Relaxed structures: C10H14O4Pt

Hydrostatic pressure was applied to C10H14O4Pt. The atoms and the lattice relaxed at each pressure.

C10H14O4Pt (P-1), relaxed in r2SCAN+D3(BJ)-ATM+SOC (our DFT code):
{"group": "P-1", "cell": {"a": 5.768, "b": 6.838, "c": 7.939, "alpha": 80.69, "beta": 70.34, "gamma": 65.35}, "sites": [["C", "2i", 0.1873, 0.1783, 0.2069], ["C", "2i", 0.2245, 0.2008, 0.3796], ["C", "2i", 0.2786, 0.2849, 0.8815], ["C", "2i", 0.2846, 0.2887, 0.0551], ["C", "2i", 0.4102, 0.4075, 0.7359], ["H", "2i", 0.1103, 0.1314, 0.4918], ["H", "2i", 0.166, 0.3701, 0.4027], ["H", "2i", 0.3521, 0.5699, 0.7777], ["H", "2i", 0.3566, 0.4154, 0.6154], ["H", "2i", 0.3729, 0.6749, 0.2934], ["H", "2i", 0.3789, 0.3877, 0.0737], ["H", "2i", 0.4363, 0.1188, 0.3706], ["O", "2i", 0.0676, 0.054, 0.2144], ["O", "2i", 0.1742, 0.1812, 0.8305], ["Pt", "1a", 0, 0, 0]]}

C10H14O4Pt (P-1), at 2 GPa, relaxed in HSE06+D3 (VASP):
{"group": "P-1", "cell": {"a": 5.426, "b": 6.67, "c": 7.679, "alpha": 83.53, "beta": 69.75, "gamma": 67.85}, "sites": [["C", "2i", 0.161, 0.4083, 0.2718], ["C", "2i", 0.3702, 0.8159, 0.2153], ["C", "2i", 0.4155, 0.295, 0.941], ["C", "2i", 0.4235, 0.2896, 0.1206], ["C", "2i", 0.4285, 0.795, 0.3935], ["H", "2i", 0.0109, 0.3272, 0.2967], ["H", "2i", 0.0647, 0.5745, 0.2333], ["H", "2i", 0.2082, 0.4073, 0.3981], ["H", "2i", 0.2181, 0.3947, 0.9216], ["H", "2i", 0.2392, 0.8758, 0.5075], ["H", "2i", 0.4153, 0.1335, 0.6199], ["H", "2i", 0.4821, 0.3754, 0.5758], ["O", "2i", 0.1205, 0.9403, 0.2221], ["O", "2i", 0.3637, 0.8145, 0.8272], ["Pt", "1a", 0, 0, 0]]}

C10H14O4Pt (P-1), at 2 GPa, relaxed in rVV10 (our DFT code):
{"group": "P-1", "cell": {"a": 5.457, "b": 6.599, "c": 7.703, "alpha": 82.84, "beta": 69.42, "gamma": 67.94}, "sites": [["C", "2i", 0.1559, 0.4131, 0.2722], ["C", "2i", 0.3735, 0.8165, 0.2172], ["C", "2i", 0.413, 0.2944, 0.9406], ["C", "2i", 0.4193, 0.2919, 0.1211], ["C", "2i", 0.4333, 0.7958, 0.3957], ["H", "2i", 0.0067, 0.328, 0.3023], ["H", "2i", 0.0571, 0.5806, 0.2301], ["H", "2i", 0.2037, 0.4173, 0.3977], ["H", "2i", 0.215, 0.3944, 0.921], ["H", "2i", 0.2434, 0.8755, 0.5107], ["H", "2i", 0.4123, 0.1285, 0.619], ["H", "2i", 0.4741, 0.3772, 0.5725], ["O", "2i", 0.1206, 0.9425, 0.2259], ["O", "2i", 0.3676, 0.812, 0.824], ["Pt", "1a", 0, 0, 0]]}

C10H14O4Pt (P-1), at 2 GPa, relaxed in r2SCAN+D3(BJ) (our DFT code):
{"group": "P-1", "cell": {"a": 5.391, "b": 6.555, "c": 7.69, "alpha": 83.58, "beta": 69.9, "gamma": 68.16}, "sites": [["C", "2i", 0.1594, 0.4123, 0.2725], ["C", "2i", 0.3731, 0.8185, 0.2138], ["C", "2i", 0.4133, 0.2927, 0.9432], ["C", "2i", 0.4225, 0.2903, 0.1223], ["C", "2i", 0.4349, 0.7958, 0.3911], ["H", "2i", 0.0072, 0.3304, 0.2984], ["H", "2i", 0.0639, 0.5805, 0.2324], ["H", "2i", 0.2074, 0.4132, 0.3982], ["H", "2i", 0.2143, 0.3923, 0.9243], ["H", "2i", 0.2464, 0.8771, 0.5054], ["H", "2i", 0.4062, 0.1326, 0.623], ["H", "2i", 0.4758, 0.3776, 0.5795], ["O", "2i", 0.1209, 0.9437, 0.2224], ["O", "2i", 0.3631, 0.8129, 0.825], ["Pt", "1a", 0, 0, 0]]}

C10H14O4Pt (P-1), at 2 GPa, relaxed in r2SCAN+D3(BJ)-ATM+SOC (our DFT code):
{"group": "P-1", "cell": {"a": 5.403, "b": 6.582, "c": 7.709, "alpha": 83.5, "beta": 69.84, "gamma": 68.08}, "sites": [["C", "2i", 0.1593, 0.4107, 0.2717], ["C", "2i", 0.3722, 0.8185, 0.2137], ["C", "2i", 0.4139, 0.2922, 0.9429], ["C", "2i", 0.4225, 0.2894, 0.1217], ["C", "2i", 0.4333, 0.7961, 0.3908], ["H", "2i", 0.006, 0.331, 0.2955], ["H", "2i", 0.0658, 0.5793, 0.2327], ["H", "2i", 0.206, 0.4088, 0.3979], ["H", "2i", 0.2151, 0.3913, 0.924], ["H", "2i", 0.2449, 0.8779, 0.5047], ["H", "2i", 0.4075, 0.1332, 0.6234], ["H", "2i", 0.4785, 0.3767, 0.579], ["O", "2i", 0.1203, 0.9432, 0.222], ["O", "2i", 0.3634, 0.8136, 0.8257], ["Pt", "1a", 0, 0, 0]]}

C10H14O4Pt (P-1), at 4 GPa, relaxed in HSE06+D3 (VASP):
{"group": "P-1", "cell": {"a": 5.244, "b": 6.495, "c": 7.549, "alpha": 82.32, "beta": 69.84, "gamma": 69.54}, "sites": [["C", "2i", 0.167, 0.206, 0.398], ["C", "2i", 0.3498, 0.2974, 0.0596], ["C", "2i", 0.4075, 0.1848, 0.2182], ["C", "2i", 0.4267, 0.4141, 0.7251], ["C", "2i", 0.4601, 0.7059, 0.1221], ["H", "2i", 0.0138, 0.137, 0.383], ["H", "2i", 0.0533, 0.3791, 0.4303], ["H", "2i", 0.1302, 0.3985, 0.0794], ["H", "2i", 0.2433, 0.122, 0.5133], ["H", "2i", 0.2876, 0.5807, 0.7666], ["H", "2i", 0.3017, 0.3277, 0.6949], ["H", "2i", 0.3959, 0.5817, 0.4008], ["O", "2i", 0.1908, 0.8099, 0.1752], ["O", "2i", 0.346, 0.9406, 0.7742], ["Pt", "1a", 0, 0, 0]]}

C10H14O4Pt (P-1), at 4 GPa, relaxed in r2SCAN+D3(BJ) (our DFT code):
{"group": "P-1", "cell": {"a": 5.229, "b": 6.396, "c": 7.574, "alpha": 82.46, "beta": 69.82, "gamma": 69.67}, "sites": [["C", "2i", 0.1633, 0.2065, 0.3956], ["C", "2i", 0.3505, 0.2957, 0.0577], ["C", "2i", 0.4062, 0.1829, 0.2168], ["C", "2i", 0.4275, 0.4172, 0.7245], ["C", "2i", 0.4585, 0.7056, 0.1236], ["H", "2i", 0.0117, 0.1337, 0.3812], ["H", "2i", 0.0473, 0.3823, 0.4247], ["H", "2i", 0.1303, 0.398, 0.077], ["H", "2i", 0.2383, 0.1252, 0.5118], ["H", "2i", 0.2862, 0.5853, 0.7676], ["H", "2i", 0.3033, 0.3293, 0.693], ["H", "2i", 0.395, 0.576, 0.4005], ["O", "2i", 0.1875, 0.8091, 0.1774], ["O", "2i", 0.3476, 0.9439, 0.7738], ["Pt", "1a", 0, 0, 0]]}

C10H14O4Pt (P-1), at 4 GPa, relaxed in r2SCAN+D3(BJ)-ATM+SOC (our DFT code):
{"group": "P-1", "cell": {"a": 5.229, "b": 6.429, "c": 7.57, "alpha": 82.6, "beta": 70.0, "gamma": 69.74}, "sites": [["C", "2i", 0.1653, 0.205, 0.3959], ["C", "2i", 0.3505, 0.2956, 0.0581], ["C", "2i", 0.407, 0.183, 0.2168], ["C", "2i", 0.4264, 0.4153, 0.7248], ["C", "2i", 0.4593, 0.7063, 0.1231], ["H", "2i", 0.0107, 0.1367, 0.3797], ["H", "2i", 0.0525, 0.3796, 0.4285], ["H", "2i", 0.1305, 0.3973, 0.0776], ["H", "2i", 0.2409, 0.1197, 0.5107], ["H", "2i", 0.2886, 0.5836, 0.7666], ["H", "2i", 0.2986, 0.3295, 0.6953], ["H", "2i", 0.3965, 0.5809, 0.401], ["O", "2i", 0.1887, 0.8102, 0.1769], ["O", "2i", 0.3464, 0.9433, 0.7744], ["Pt", "1a", 0, 0, 0]]}
